Relaxed structures: CaMnSi

In CaMnSi, every Ca atom was replaced by Sr, Y, La or Eu. Each began in the structure of CaMnSi, and the atoms and the lattice relaxed within its symmetry.

YMnSi (P4/nmm), spin-polarized, relaxed in PBEsol (VASP):
{"group": "P4/nmm", "origin": 2, "cell": {"a": 3.878, "c": 7.067}, "sites": [["Mn", "2a", 0.25, 0.75, 0], ["Si", "2c", 0.25, 0.25, 0.7998], ["Y", "2c", 0.25, 0.25, 0.3305]]}

SrMnSi (P4/nmm), held on the lattice of CaMnSi, spin-polarized, relaxed in PBEsol (VASP):
{"group": "P4/nmm", "origin": 2, "cell": {"a": 3.897, "c": 7.544}, "sites": [["Mn", "2a", 0.25, 0.75, 0], ["Si", "2c", 0.25, 0.25, 0.8295], ["Sr", "2c", 0.25, 0.25, 0.3342]]}
